Relaxed structures from a DFT study of Hf on B's site in BN (F-43m)

They can include metastable forms and reference structures, such as a clean host or a free molecule. Learned potentials proposed many of the starting structures, and made any amorphous part.

A periodic cell (B63HfN64, charge +1), relaxed in r2SCAN:
128
Lattice="-7.2194 0 7.2194 0 7.2194 7.2194 -7.2194 7.2194 0" pbc="T T T"
Hf -7.217 7.224 0.028
B -3.616 1.808 1.808
B -5.411 3.603 1.808
B -1.809 3.614 1.808
B -3.604 5.41 1.809
N -2.708 2.706 2.704
N -4.513 4.512 2.704
N -6.322 6.321 2.704
N -8.118 8.117 2.704
B -5.411 1.808 3.602
B -1.81 1.809 3.615
B -3.61 3.609 3.609
B 0 3.61 3.61
B -9.031 5.408 3.626
B -5.41 5.409 3.615
B -1.809 5.41 3.603
B -7.22 7.218 3.619
B -3.609 7.219 3.611
B -5.409 9.029 3.627
N -4.512 2.707 4.509
N -6.316 4.512 4.509
N -2.708 4.511 4.509
N -8.123 6.315 4.512
N -4.513 6.314 4.509
N -9.927 8.123 4.509
N -6.317 8.121 4.512
N -8.124 9.926 4.509
B -3.604 1.808 5.41
B -9.029 3.623 5.41
B -5.41 3.615 5.41
B -1.81 3.603 5.41
B -10.815 5.409 5.41
B -7.217 5.415 5.416
B -3.616 5.409 5.41
B -9.023 7.221 5.416
B -5.417 7.216 5.416
B -7.222 9.022 5.416
B -3.624 9.027 5.41
B -5.411 10.814 5.409
N -6.319 2.708 6.316
N -8.122 4.513 6.314
N -4.513 4.511 6.312
N -9.925 6.316 6.314
N -6.318 6.316 6.315
N -2.709 6.317 6.318
N -11.73 8.119 6.317
N -8.122 8.12 6.315
N -4.515 8.121 6.314
N -9.927 9.926 6.312
N -6.317 9.924 6.314
N -8.121 11.73 6.317
B -7.218 3.618 7.218
B -3.611 3.608 7.22
B -9.023 5.415 7.221
B -5.416 5.415 7.217
B -10.82 7.22 7.218
B -7.22 7.218 7.219
B -3.62 7.217 7.218
B -9.023 9.022 7.217
B -5.417 9.022 7.221
B -12.571 9.087 7.239
B -7.221 10.819 7.218
B -3.61 10.828 7.219
B -9.088 12.569 7.24
N -8.118 2.707 8.116
N -9.927 4.511 8.121
N -6.316 4.513 8.12
N -11.731 6.32 8.117
N -8.122 6.316 8.119
N -4.514 6.315 8.12
N -9.925 8.122 8.12
N -6.318 8.12 8.119
N -2.709 8.117 8.117
N -8.123 9.924 8.12
N -4.513 9.926 8.12
N -11.698 9.96 8.123
N -9.962 11.695 8.123
N -6.322 11.731 8.116
N -13.338 8.319 8.309
N -8.322 13.336 8.312
B -5.409 3.625 9.03
B -7.222 5.415 9.022
B -3.627 5.407 9.03
B -9.023 7.216 9.022
B -5.417 7.22 9.022
B -10.813 9.029 9.03
B -7.218 9.022 9.022
B -9.031 10.811 9.03
B -12.57 7.243 9.086
B -14.414 9.088 9.087
B -7.245 12.566 9.088
B -9.091 14.414 9.087
N -8.124 4.511 9.924
N -9.927 6.314 9.924
N -6.317 6.315 9.922
N -8.123 8.121 9.922
N -4.513 8.123 9.924
N -9.928 9.925 9.927
N -6.316 9.926 9.924
N -11.732 11.731 9.927
N -11.697 8.124 9.959
N -13.534 9.96 9.959
N -8.126 11.695 9.96
N -9.963 13.532 9.96
B -5.41 5.409 10.815
B -7.22 7.218 10.819
B -3.612 7.218 10.83
B -9.03 9.028 10.815
B -10.83 10.828 10.83
B -7.221 10.826 10.831
N -8.121 6.318 11.726
N -9.958 8.123 11.699
N -6.318 8.12 11.725
N -11.731 9.926 11.731
N -8.125 9.955 11.699
N -13.535 11.7 11.699
N -9.928 11.73 11.731
N -11.701 13.533 11.699
B -9.082 7.238 12.574
B -7.24 9.08 12.573
B -14.419 12.576 12.573
B -12.577 14.418 12.573
N -8.301 8.298 13.347
N -13.358 13.358 13.347
N -9.957 9.956 13.533
N -11.702 11.7 13.533
B -9.084 9.082 14.415
B -12.575 12.574 14.414

A periodic cell (B63HfN64, charge -1), relaxed in r2SCAN:
128
Lattice="-7.2194 0 7.2194 0 7.2194 7.2194 -7.2194 7.2194 0" pbc="T T T"
B -1.804 3.602 1.805
B -7.191 9.069 1.896
N -2.705 2.699 2.703
N -4.509 4.509 2.702
N -6.31 6.325 2.703
N -8.112 8.119 2.732
B -3.606 3.604 3.606
B -9.024 5.42 3.608
B -5.411 5.414 3.607
B -7.217 7.219 3.618
B -9.021 9.017 3.621
N -4.508 2.7 4.506
N -6.311 4.51 4.507
N -2.706 4.508 4.506
N -8.117 6.314 4.512
N -4.51 6.313 4.507
N -9.923 8.12 4.51
N -6.309 8.123 4.514
N -8.12 9.927 4.511
B -5.407 3.603 5.408
B -10.826 5.418 5.41
B -7.215 5.412 5.411
B -3.608 5.413 5.41
B -9.021 7.22 5.412
B -5.41 7.217 5.411
B -10.814 9.018 5.41
B -7.216 9.025 5.412
B -9.02 10.822 5.413
B -7.194 12.589 5.401
N -6.318 2.693 6.317
N -8.12 4.508 6.311
N -4.509 4.509 6.309
N -9.919 6.315 6.314
N -6.314 6.314 6.313
N -2.707 6.321 6.307
N -11.705 8.12 6.318
N -8.116 8.122 6.314
N -4.515 8.122 6.308
N -9.92 9.927 6.311
N -6.312 9.927 6.311
N -8.121 11.713 6.309
Hf -7.208 0.275 7.226
B -7.218 3.601 7.219
B -9.021 5.411 7.218
B -5.409 5.41 7.216
B -10.816 7.219 7.217
B -7.216 7.218 7.217
B -3.617 7.216 7.217
B -9.02 9.027 7.217
B -5.412 9.025 7.216
B -12.535 9.077 7.248
B -1.889 9.066 7.189
B -10.813 10.841 7.222
B -7.215 10.827 7.216
B -9.032 12.591 7.238
B -5.402 12.591 7.194
N -8.113 2.691 8.112
N -9.924 4.508 8.12
N -6.312 4.507 8.118
N -11.726 6.323 8.121
N -8.119 6.314 8.116
N -4.514 6.313 8.116
N -9.917 8.124 8.121
N -6.316 8.121 8.115
N -2.732 8.118 8.11
N -8.12 9.927 8.118
N -4.513 9.925 8.117
N -11.673 9.975 8.123
N -9.948 11.717 8.115
N -6.312 11.714 8.119
N -8.242 13.34 8.236
N -13.26 8.371 8.384
B -10.825 5.413 9.022
B -7.218 5.41 9.023
B -3.609 5.419 9.026
B -9.022 7.218 9.022
B -5.411 7.219 9.022
B -10.804 9.039 9.033
B -7.217 9.025 9.02
B -3.619 9.016 9.022
B -12.616 10.847 9.036
B -9.021 10.835 9.021
B -5.414 10.823 9.02
B -7.238 12.592 9.031
B -9.007 14.412 9.008
B -12.558 7.252 9.092
N -8.122 4.508 9.921
N -9.923 6.312 9.921
N -6.316 6.314 9.918
N -8.123 8.124 9.916
N -4.511 8.12 9.921
N -9.92 9.939 9.921
N -6.313 9.926 9.919
N -11.725 11.743 9.926
N -8.116 11.716 9.946
N -9.941 13.547 9.939
N -11.678 8.129 9.972
N -13.529 9.973 9.975
B -9.023 5.412 10.825
B -5.408 5.418 10.826
B -10.825 7.224 10.827
B -7.217 7.217 10.818
B -12.62 9.038 10.849
B -9.031 9.037 10.806
B -5.411 9.017 10.816
B -14.431 10.839 10.839
B -10.826 10.841 10.828
B -7.221 10.841 10.814
B -10.825 14.433 10.826
N -8.124 6.32 11.722
N -9.969 8.128 11.681
N -6.322 8.119 11.705
N -11.73 9.938 11.73
N -8.124 9.975 11.675
N -13.536 11.715 11.702
N -9.926 11.743 11.725
N -11.711 13.545 11.71
B -7.251 9.074 12.54
B -9.088 7.247 12.563
B -10.847 9.037 12.622
B -12.63 10.834 12.631
B -9.034 10.847 12.619
B -12.639 14.405 12.638
N -8.378 8.358 13.267
N -13.415 13.342 13.409
N -9.974 9.972 13.529
N -11.704 11.714 13.535
B -10.838 10.839 14.431

A periodic cell (B63HfN64, charge -1, atomic moments summing to 1.2 μB), relaxed in r2SCAN:
128
Lattice="-7.2194 0 7.2194 0 7.2194 7.2194 -7.2194 7.2194 0" pbc="T T T"
B -1.81 3.605 1.81
B -3.614 5.41 1.809
B -5.372 7.241 1.875
B -7.197 9.067 1.876
N -2.713 2.7 2.709
N -4.519 4.506 2.709
N -6.319 6.32 2.721
N -8.118 8.12 2.72
B -3.616 3.604 3.612
B -9.023 5.415 3.607
B -5.42 5.414 3.617
B -1.81 5.41 3.612
B -7.222 7.216 3.618
B -3.61 7.219 3.614
B -9.025 9.018 3.617
B -5.406 9.033 3.626
B -7.219 10.828 3.614
N -4.52 2.698 4.515
N -6.32 4.506 4.515
N -2.714 4.505 4.513
N -8.124 6.313 4.515
N -4.517 6.311 4.513
N -9.931 8.118 4.515
N -6.316 8.122 4.515
N -8.127 9.922 4.513
B -3.615 1.801 5.417
B -5.417 3.603 5.417
B -7.222 5.411 5.416
B -3.62 5.412 5.418
B -9.027 7.216 5.415
B -5.416 7.217 5.415
B -1.87 7.238 5.378
B -7.222 9.022 5.414
B -3.622 9.03 5.408
B -9.026 10.818 5.418
B -5.409 10.816 5.409
B -7.2 12.567 5.377
N -6.332 2.697 6.33
N -8.125 4.511 6.318
N -4.519 4.507 6.315
N -9.927 6.313 6.318
N -6.32 6.314 6.317
N -2.725 6.316 6.314
N -11.741 8.106 6.33
N -8.124 8.118 6.317
N -4.517 8.122 6.313
N -9.931 9.92 6.315
N -6.317 9.921 6.313
N -8.123 11.713 6.314
Hf -7.078 0.143 7.129
B -7.229 3.608 7.229
B -9.028 5.41 7.224
B -5.415 5.411 7.221
B -10.83 7.209 7.229
B -7.222 7.216 7.221
B -3.619 7.216 7.22
B -9.027 9.023 7.221
B -5.416 9.022 7.22
B -1.872 9.057 7.195
B -10.819 10.839 7.226
B -7.222 10.82 7.22
B -3.612 10.826 7.217
B -9.038 12.62 7.239
B -5.382 12.565 7.196
B -12.561 9.096 7.28
N -8.123 2.703 8.122
N -9.931 4.508 8.126
N -6.32 4.511 8.124
N -11.737 6.316 8.122
N -8.125 6.313 8.121
N -4.518 6.313 8.12
N -9.927 8.118 8.124
N -6.321 8.117 8.12
N -2.725 8.119 8.117
N -8.125 9.92 8.121
N -4.517 9.921 8.123
N -11.682 9.976 8.13
N -9.945 11.713 8.115
N -6.32 11.713 8.117
N -8.259 13.398 8.24
N -13.302 8.357 8.387
B -7.226 5.409 9.027
B -3.609 5.415 9.023
B -9.029 7.213 9.027
B -5.416 7.215 9.025
B -10.813 9.033 9.038
B -7.223 9.022 9.025
B -3.619 9.017 9.025
B -12.625 10.845 9.039
B -9.024 10.829 9.023
B -5.422 10.819 9.024
B -7.243 12.623 9.03
B -9.035 14.414 9.03
N -8.129 4.509 9.926
N -9.93 6.309 9.926
N -6.321 6.311 9.922
N -8.127 8.118 9.923
N -4.518 8.118 9.926
N -9.922 9.933 9.923
N -6.319 9.92 9.927
N -11.725 11.736 9.923
N -8.118 11.714 9.941
N -9.943 13.54 9.94
N -11.686 8.122 9.971
N -13.536 9.971 9.97
B -7.23 7.208 10.827
B -9.035 9.03 10.815
B -5.418 9.019 10.829
B -10.827 10.831 10.828
B -7.227 10.837 10.819
B -12.628 12.622 10.815
B -10.82 14.43 10.819
N -8.126 6.312 11.73
N -9.965 8.121 11.69
N -6.332 8.105 11.731
N -11.73 9.929 11.73
N -8.131 9.967 11.688
N -13.537 11.693 11.689
N -9.924 11.734 11.724
N -11.69 13.527 11.687
B -7.285 9.073 12.576
B -9.037 10.842 12.628
B -10.815 12.622 12.628
B -12.584 14.373 12.576
N -8.377 8.325 13.327
N -13.332 13.279 13.324
N -9.966 9.966 13.535
N -11.691 11.691 13.535

A periodic cell (B63HfN64, charge -3, atomic moments summing to 1.1 μB), relaxed in r2SCAN:
128
Lattice="-7.2194 0 7.2194 0 7.2194 7.2194 -7.2194 7.2194 0" pbc="T T T"
B -1.807 3.61 1.809
B -3.611 5.41 1.809
B -5.382 7.242 1.863
B -7.204 9.043 1.859
N -2.711 2.7 2.708
N -4.516 4.507 2.709
N -6.318 6.319 2.72
N -8.119 8.118 2.727
B -3.612 3.605 3.612
B -5.422 5.414 3.616
B -1.809 5.408 3.615
B -7.223 7.218 3.62
B -3.613 7.224 3.611
B -9.022 9.013 3.62
B -5.411 9.03 3.621
B -7.215 10.827 3.612
N -4.517 2.699 4.516
N -6.318 4.51 4.512
N -2.713 4.505 4.514
N -8.124 6.313 4.514
N -4.516 6.312 4.513
N -9.928 8.118 4.513
N -6.315 8.122 4.516
N -8.125 9.923 4.513
B -5.417 3.612 5.42
B -7.222 5.41 5.414
B -3.617 5.41 5.422
B -9.026 7.218 5.414
B -5.414 7.22 5.414
B -1.872 7.246 5.376
B -10.823 9.017 5.42
B -7.22 9.022 5.413
B -3.624 9.032 5.41
B -9.026 10.821 5.423
B -5.409 10.82 5.41
B -7.195 12.567 5.387
N -6.329 2.712 6.325
N -8.127 4.514 6.316
N -4.515 4.509 6.316
N -9.923 6.312 6.317
N -6.318 6.314 6.317
N -2.725 6.316 6.315
N -11.719 8.108 6.326
N -8.122 8.119 6.318
N -4.518 8.123 6.313
N -9.928 9.923 6.316
N -6.315 9.921 6.314
N -8.122 11.709 6.316
Hf -7.131 0.137 7.094
B -7.227 3.616 7.229
B -9.028 5.409 7.224
B -5.413 5.407 7.223
B -10.822 7.212 7.228
B -7.22 7.218 7.222
B -3.62 7.22 7.224
B -9.029 9.023 7.223
B -5.415 9.021 7.222
B -1.863 9.048 7.206
B -10.821 10.837 7.227
B -7.218 10.82 7.222
B -9.032 12.615 7.246
B -5.389 12.572 7.2
B -12.58 9.066 7.271
N -8.124 2.712 8.12
N -9.93 4.51 8.126
N -6.318 4.513 8.125
N -11.729 6.313 8.122
N -8.123 6.314 8.122
N -4.517 6.313 8.122
N -9.924 8.119 8.126
N -6.32 8.118 8.121
N -2.731 8.119 8.117
N -8.124 9.92 8.123
N -4.516 9.923 8.123
N -11.689 9.967 8.123
N -9.948 11.711 8.116
N -6.317 11.71 8.119
N -8.259 13.374 8.257
N -13.316 8.336 8.373
B -7.223 5.407 9.03
B -9.029 7.215 9.029
B -5.413 7.219 9.028
B -10.818 9.03 9.034
B -7.22 9.022 9.028
B -3.62 9.012 9.025
B -12.626 10.841 9.036
B -9.027 10.831 9.025
B -5.422 10.82 9.026
B -10.829 12.63 9.026
B -7.24 12.621 9.028
B -9.012 14.423 9.014
N -8.127 4.51 9.928
N -9.929 6.31 9.927
N -6.319 6.312 9.924
N -8.126 8.119 9.924
N -4.516 8.119 9.928
N -9.926 9.931 9.922
N -6.318 9.921 9.928
N -11.728 11.733 9.923
N -8.121 11.71 9.947
N -9.944 13.54 9.941
N -11.691 8.122 9.967
N -13.539 9.964 9.964
B -7.225 7.212 10.83
B -9.038 9.029 10.815
B -5.418 9.016 10.831
B -10.828 10.833 10.828
B -7.226 10.84 10.822
B -12.63 12.62 10.818
B -9.026 12.633 10.826
B -10.819 14.431 10.822
N -8.127 6.313 11.731
N -9.97 8.123 11.686
N -6.33 8.108 11.731
N -11.732 9.928 11.728
N -8.131 9.971 11.684
N -13.537 11.692 11.688
N -9.926 11.734 11.724
N -11.694 13.529 11.692
B -7.274 9.083 12.573
B -9.039 10.845 12.63
B -10.817 12.62 12.631
B -12.585 14.384 12.595
N -8.393 8.352 13.302
N -13.332 13.273 13.334
N -9.969 9.969 13.538
N -11.689 11.691 13.537
B -10.829 10.83 14.434

A periodic cell (B63HfN64, charge -3, atomic moments summing to 2.1 μB), relaxed in r2SCAN:
128
Lattice="-7.2194 0 7.2194 0 7.2194 7.2194 -7.2194 7.2194 0" pbc="T T T"
B -1.805 3.607 1.806
B -3.611 5.413 1.806
N -2.708 2.704 2.709
N -4.514 4.51 2.709
N -6.317 6.317 2.719
N -8.12 8.119 2.72
B -5.416 1.801 3.617
B -3.611 3.607 3.615
B -5.42 5.415 3.616
B -1.806 5.412 3.615
B -7.221 7.216 3.616
B -3.614 7.221 3.608
B -9.022 9.016 3.616
B -5.41 9.028 3.618
B -7.217 10.825 3.61
N -4.513 2.705 4.518
N -6.318 4.512 4.512
N -2.709 4.509 4.515
N -8.125 6.313 4.513
N -4.515 6.313 4.512
N -9.925 8.119 4.511
N -6.316 8.122 4.514
N -8.124 9.922 4.513
B -5.419 3.615 5.424
B -7.22 5.41 5.416
B -3.614 5.414 5.423
B -9.027 7.217 5.416
B -5.414 7.219 5.415
B -10.82 9.018 5.424
B -7.22 9.022 5.415
B -9.023 10.824 5.423
B -7.186 12.562 5.38
N -6.324 2.722 6.322
N -8.127 4.512 6.315
N -4.512 4.512 6.317
N -9.925 6.31 6.316
N -6.318 6.315 6.317
N -2.722 6.32 6.318
N -11.709 8.115 6.322
N -8.122 8.119 6.318
N -4.516 8.123 6.315
N -9.924 9.926 6.317
N -6.316 9.922 6.314
N -8.117 11.713 6.319
B -7.22 3.611 7.224
B -9.027 5.41 7.221
B -5.413 5.41 7.223
B -10.826 7.217 7.225
B -7.221 7.217 7.223
B -3.613 7.22 7.224
B -9.027 9.024 7.223
B -5.415 9.023 7.222
B -10.823 10.834 7.226
B -7.219 10.823 7.225
B -3.613 10.829 7.217
B -9.031 12.622 7.249
B -12.604 9.048 7.256
N -8.122 2.705 8.118
N -9.928 4.51 8.124
N -6.317 4.513 8.124
N -11.732 6.315 8.12
N -8.123 6.315 8.122
N -4.516 6.316 8.124
N -9.925 8.12 8.125
N -6.318 8.12 8.122
N -2.718 8.12 8.119
N -8.122 9.921 8.124
N -4.515 9.923 8.125
N -11.698 9.96 8.117
N -9.947 11.71 8.117
N -6.318 11.719 8.12
N -8.274 13.376 8.306
N -13.342 8.313 8.353
B -7.221 5.41 9.028
B -9.028 7.217 9.029
B -5.414 7.219 9.029
B -10.824 9.03 9.029
B -7.22 9.024 9.03
B -3.615 9.018 9.027
B -12.627 10.834 9.029
B -9.028 10.826 9.028
B -5.418 10.823 9.027
B -10.83 12.629 9.028
B -9.038 14.411 9.05
B -12.602 7.246 9.075
B -14.41 9.054 9.077
B -7.245 12.614 9.053
N -8.127 4.51 9.926
N -9.928 6.311 9.926
N -6.317 6.313 9.926
N -8.125 8.121 9.926
N -4.516 8.122 9.928
N -9.928 9.929 9.919
N -6.315 9.922 9.928
N -11.73 11.73 9.921
N -11.695 8.12 9.961
N -13.537 9.962 9.961
N -8.121 11.701 9.952
N -9.956 13.536 9.952
B -7.222 7.216 10.834
B -9.037 9.034 10.815
B -10.828 10.83 10.826
B -7.224 10.835 10.822
B -12.625 12.621 10.819
B -9.029 12.629 10.83
B -10.825 14.432 10.825
N -8.121 6.319 11.732
N -9.973 8.122 11.681
N -6.326 8.114 11.739
N -11.732 9.926 11.725
N -8.127 9.97 11.684
N -13.536 11.687 11.684
N -9.927 11.732 11.726
N -11.693 13.533 11.689
B -9.097 7.253 12.593
B -10.842 9.032 12.625
B -7.266 9.088 12.595
B -12.626 10.818 12.626
B -9.037 10.84 12.626
B -10.82 12.622 12.627
B -12.582 14.393 12.613
N -8.387 8.359 13.298
N -13.314 13.275 13.314
N -9.974 9.97 13.536
N -11.691 11.687 13.536
Hf -7.176 7.296 14.296
B -9.087 9.064 14.407
B -12.599 12.572 14.409

A periodic cell (B63HfN64, charge -2, atomic moments summing to 0.5 μB), relaxed in r2SCAN:
128
Lattice="-7.2194 0 7.2194 0 7.2194 7.2194 -7.2194 7.2194 0" pbc="T T T"
B -1.804 3.601 1.806
B -7.194 9.071 1.889
N -2.707 2.7 2.704
N -4.511 4.51 2.702
N -6.311 6.325 2.711
N -8.113 8.12 2.729
B -3.609 3.603 3.607
B -9.022 5.422 3.608
B -5.414 5.419 3.61
B -7.217 7.215 3.619
B -9.02 9.019 3.619
N -4.51 2.699 4.507
N -6.312 4.508 4.509
N -2.707 4.508 4.507
N -8.118 6.314 4.513
N -4.511 6.313 4.508
N -9.923 8.12 4.51
N -6.31 8.124 4.514
N -8.12 9.926 4.511
B -5.409 3.598 5.411
B -10.823 5.417 5.409
B -7.216 5.412 5.411
B -3.612 5.418 5.414
B -9.022 7.218 5.411
B -5.411 7.217 5.411
B -10.817 9.02 5.414
B -7.216 9.027 5.412
B -9.02 10.821 5.416
B -7.196 12.593 5.398
N -6.32 2.693 6.319
N -8.119 4.508 6.312
N -4.511 4.509 6.31
N -9.919 6.315 6.314
N -6.314 6.314 6.313
N -2.715 6.32 6.308
N -11.708 8.118 6.319
N -8.118 8.121 6.314
N -4.514 8.124 6.308
N -9.921 9.927 6.311
N -6.312 9.926 6.31
N -8.12 11.714 6.31
Hf -7.174 0.261 7.203
B -7.221 3.6 7.22
B -9.021 5.411 7.218
B -5.409 5.412 7.217
B -10.818 7.213 7.22
B -7.217 7.217 7.217
B -3.617 7.215 7.216
B -9.022 9.029 7.219
B -5.412 9.027 7.215
B -1.879 9.062 7.191
B -10.813 10.84 7.222
B -7.217 10.825 7.216
B -9.029 12.608 7.237
B -5.404 12.598 7.198
B -12.533 9.089 7.251
N -8.115 2.696 8.115
N -9.924 4.508 8.119
N -6.313 4.507 8.119
N -11.723 6.322 8.12
N -8.119 6.313 8.116
N -4.514 6.314 8.116
N -9.92 8.123 8.122
N -6.316 8.12 8.116
N -2.73 8.119 8.11
N -8.12 9.925 8.118
N -4.513 9.925 8.116
N -11.672 9.979 8.124
N -9.946 11.718 8.115
N -6.314 11.714 8.117
N -8.249 13.357 8.236
N -13.259 8.379 8.388
B -10.825 5.417 9.022
B -7.219 5.41 9.024
B -3.608 5.42 9.025
B -9.024 7.215 9.022
B -5.411 7.217 9.023
B -10.807 9.041 9.035
B -7.218 9.027 9.021
B -3.619 9.017 9.021
B -12.615 10.844 9.037
B -9.021 10.833 9.021
B -5.417 10.822 9.02
B -7.236 12.611 9.024
B -9.013 14.41 9.011
B -12.572 7.242 9.084
N -8.123 4.509 9.921
N -9.924 6.313 9.92
N -6.316 6.314 9.918
N -8.124 8.123 9.916
N -4.512 8.12 9.921
N -9.92 9.94 9.921
N -6.314 9.925 9.919
N -11.724 11.743 9.925
N -8.116 11.717 9.944
N -9.94 13.547 9.939
N -11.679 8.127 9.973
N -13.53 9.975 9.974
B -9.023 5.416 10.825
B -5.407 5.418 10.823
B -10.825 7.22 10.83
B -7.221 7.212 10.818
B -12.618 9.039 10.846
B -9.032 9.038 10.807
B -5.412 9.021 10.818
B -14.432 10.837 10.838
B -10.826 10.838 10.828
B -7.223 10.84 10.815
B -10.823 14.431 10.825
N -8.125 6.318 11.72
N -9.967 8.126 11.681
N -6.324 8.117 11.709
N -11.729 9.937 11.729
N -8.127 9.974 11.676
N -13.535 11.712 11.698
N -9.925 11.742 11.723
N -11.706 13.542 11.704
B -7.258 9.078 12.545
B -9.082 7.24 12.577
B -10.844 9.038 12.622
B -12.629 10.831 12.631
B -9.034 10.845 12.62
B -12.627 14.395 12.627
N -8.381 8.355 13.277
N -13.396 13.333 13.389
N -9.971 9.973 13.53
N -11.7 11.711 13.534
B -10.837 10.837 14.43

A periodic cell (B63HfN64, charge -2, atomic moments summing to 1.6 μB), relaxed in r2SCAN:
128
Lattice="-7.2194 0 7.2194 0 7.2194 7.2194 -7.2194 7.2194 0" pbc="T T T"
B -3.614 1.807 1.807
B -5.392 7.253 1.86
N -2.71 2.712 2.708
N -4.514 4.516 2.706
N -6.318 6.326 2.722
N -8.121 8.128 2.72
B -5.416 1.809 3.61
B -7.224 3.622 3.603
B -3.612 3.615 3.611
B -9.022 5.417 3.607
B -5.42 5.423 3.612
B -10.814 7.217 3.597
B -7.22 7.225 3.614
B -9.023 9.026 3.614
N -4.516 2.712 4.514
N -6.316 4.52 4.509
N -2.708 4.516 4.512
N -8.122 6.321 4.513
N -4.513 6.32 4.511
N -9.925 8.128 4.511
N -6.314 8.129 4.513
N -8.123 9.93 4.511
B -3.608 1.81 5.419
B -9.029 3.623 5.41
B -5.418 3.627 5.423
B -10.805 5.403 5.405
B -7.218 5.418 5.414
B -3.613 5.421 5.423
B -9.024 7.224 5.413
B -5.412 7.224 5.414
B -1.867 7.256 5.39
B -7.218 9.03 5.413
B -9.023 10.83 5.422
N -6.323 2.742 6.321
N -8.125 4.521 6.314
N -4.51 4.519 6.314
N -9.922 6.318 6.313
N -6.316 6.322 6.316
N -2.725 6.325 6.316
N -11.727 8.114 6.318
N -8.12 8.126 6.315
N -4.514 8.129 6.313
N -9.926 9.929 6.312
N -6.312 9.926 6.311
N -8.115 11.722 6.315
Hf -7.083 0.03 7.07
B -10.822 3.609 7.213
B -7.222 3.623 7.222
B -9.025 5.417 7.22
B -5.411 5.416 7.219
B -10.825 7.221 7.222
B -7.218 7.224 7.219
B -3.614 7.225 7.221
B -9.026 9.031 7.218
B -5.412 9.03 7.219
B -10.822 10.839 7.224
B -7.217 10.827 7.22
B -9.035 12.636 7.248
B -12.619 9.067 7.259
N -8.122 2.716 8.12
N -9.926 4.516 8.124
N -6.315 4.521 8.124
N -11.729 6.322 8.115
N -8.12 6.321 8.12
N -4.514 6.321 8.121
N -9.923 8.125 8.12
N -6.316 8.126 8.119
N -2.722 8.128 8.121
N -8.121 9.927 8.12
N -4.513 9.929 8.123
N -11.695 9.964 8.116
N -9.945 11.715 8.114
N -6.315 11.722 8.112
N -8.279 13.411 8.28
N -13.35 8.328 8.357
B -9.023 3.614 9.027
B -10.829 5.419 9.026
B -7.219 5.416 9.027
B -9.026 7.222 9.027
B -5.411 7.224 9.027
B -10.816 9.036 9.03
B -7.217 9.03 9.028
B -12.624 10.841 9.029
B -9.023 10.835 9.025
B -5.419 10.829 9.025
B -10.825 12.636 9.024
B -7.244 12.639 9.035
B -9.039 14.422 9.042
B -14.414 9.061 9.078
N -8.125 4.516 9.924
N -9.926 6.317 9.924
N -6.314 6.317 9.922
N -8.121 8.125 9.922
N -4.513 8.127 9.926
N -9.92 9.933 9.919
N -6.315 9.929 9.926
N -11.722 11.733 9.917
N -8.115 11.716 9.943
N -9.947 13.542 9.946
N -11.692 8.126 9.958
N -13.534 9.967 9.959
B -9.024 5.418 10.83
B -10.828 7.23 10.826
B -7.221 7.22 10.828
B -12.626 9.034 10.835
B -9.029 9.035 10.816
B -14.433 10.826 10.823
B -10.821 10.832 10.823
B -12.621 12.622 10.807
N -8.118 6.322 11.73
N -9.961 8.127 11.688
N -6.32 8.114 11.73
N -11.725 9.929 11.725
N -8.117 9.965 11.694
N -13.53 11.686 11.677
N -9.917 11.734 11.722
N -11.675 13.53 11.676
B -10.835 9.034 12.629
B -7.261 9.075 12.619
B -12.62 10.816 12.623
B -14.406 12.563 12.582
B -12.552 14.393 12.558
N -8.37 8.335 13.344
N -13.272 13.256 13.273
N -9.963 9.97 13.535
N -11.677 11.686 13.532
B -9.081 9.063 14.413
B -12.584 12.569 14.408
